Relaxed structures: PtZnO2

Sheets with different numbers of (001) layers were taken from layered PtZnO2, stacked as in the bulk. Indices refer to the conventional cell of the ordered crystal (P4/nmm). Each sheet stands free in vacuum, and its atoms and in-plane lattice relaxed.

A sheet of PtZnO2 (P4/nmm), 1 layer, relaxed in rev-vdW-DF2 (VASP):
8
Lattice="3.9949 0 0 0 3.9949 0 0 0 16.7576" pbc="T T F"
Pt 0.999 0.999 6.511
O 2.996 0.999 6.923
O 0.999 2.996 6.923
Zn 2.996 2.996 7.597
Zn 0.999 0.999 9.16
O 2.996 0.999 9.834
O 0.999 2.996 9.834
Pt 2.996 2.996 10.247

A sheet of PtZnO2 (P4/nmm), 2 layers, relaxed in rev-vdW-DF2 (VASP):
16
Lattice="3.9975 0 0 0 3.9975 0 0 0 22.9421" pbc="T T F"
Pt 0.999 0.999 6.497
O 2.998 0.999 6.909
O 0.999 2.998 6.909
Zn 2.998 2.998 7.577
Zn 0.999 0.999 9.156
O 2.998 0.999 9.804
O 0.999 2.998 9.804
Pt 2.998 2.998 10.242
Pt 0.999 0.999 12.7
O 2.998 0.999 13.139
O 0.999 2.998 13.139
Zn 2.998 2.998 13.786
Zn 0.999 0.999 15.365
O 2.998 0.999 16.033
O 0.999 2.998 16.033
Pt 2.998 2.998 16.445

A sheet of PtZnO2 (P4/nmm), 3 layers, relaxed in rev-vdW-DF2 (VASP):
24
Lattice="3.9984 0 0 0 3.9984 0 0 0 29.1267" pbc="T T F"
Pt 1 1 6.478
O 2.999 1 6.89
O 1 2.999 6.89
Zn 2.999 2.999 7.56
Zn 1 1 9.139
O 2.999 1 9.785
O 1 2.999 9.785
Pt 2.999 2.999 10.224
Pt 1 1 12.684
O 2.999 1 13.124
O 1 2.999 13.124
Zn 2.999 2.999 13.768
Zn 1 1 15.358
O 2.999 1 16.003
O 1 2.999 16.003
Pt 2.999 2.999 16.443
Pt 1 1 18.903
O 2.999 1 19.341
O 1 2.999 19.341
Zn 2.999 2.999 19.987
Zn 1 1 21.567
O 2.999 1 22.236
O 1 2.999 22.236
Pt 2.999 2.999 22.649
